CSb2N (P-6m2)

The starting structure is that of NbN (P-6m2), with half of the N replaced by C and Nb replaced by Sb in one ordered arrangement.

We optimised the atoms and lattice with plane-wave PBE in VASP, keeping the symmetry. For comparison we relaxed it with the machine-learned potential PET-MAD-S 1.6 and SCAN (VASP).

Computing times, on virtual CPUs of a shared server
Method | k-points | One run
PBE (VASP) | 14×14×6 | 47 s on 1 CPU
SCAN (VASP) | 14×14×6 | 2.9 min on 1 CPU
PET-MAD-S 1.6 | n/a | 1.2 s on 1 CPU
One run is the wall time to compute the 4-atom cell from scratch, at fixed geometry with those k-points, plus any analysis of its bands, orbitals and charges, which differs between methods.

A machine-learned potential finds that this structure, once disturbed, distorts and gains at least 429 meV per atom. The density of states is a broadened average over interpolated bands, and can be 20% or more from the value at the Fermi level itself. The formation energy's elemental references include diamond-cubic C. The Fermi velocity is from interpolated bands, which at times puts it 10 to 20% too low.

data_CSb2N
_symmetry_space_group_name_H-M 'P-6m2'
_symmetry_Int_Tables_number 187
_cell_length_a 3.325
_cell_length_b 3.325
_cell_length_c 6.327
_cell_angle_alpha 90
_cell_angle_beta 90
_cell_angle_gamma 120
loop_
_atom_site_label
_atom_site_fract_x
_atom_site_fract_y
_atom_site_fract_z
C1 0.6667 0.3333 0.5
N1 0.6667 0.3333 0
Sb1 0 0 0.2557

At 0 K, PBE finds it unstable, with imaginary vibration at the zone centre (down to 279i cm⁻¹). In PBE it is unstable against its elements.

Property | PBE | PET-MAD-S 1.6 | SCAN
Formation energy (eV/atom) | 1.367 | 1.481 | 1.476
Volume per atom (Å³) | 15.14 | 14.80 | 14.94
Density of states at E_F (states/eV per atom) | 0.39 | n/a | 0.36
Highest phonon at Γ (cm⁻¹) | 284 | 290 | n/a
Mean Fermi velocity (10⁵ m/s) | 8.9 | n/a | 9.7

It has no band gap in PBE, and the states at the Fermi level are mainly N p, Sb p and Sb s.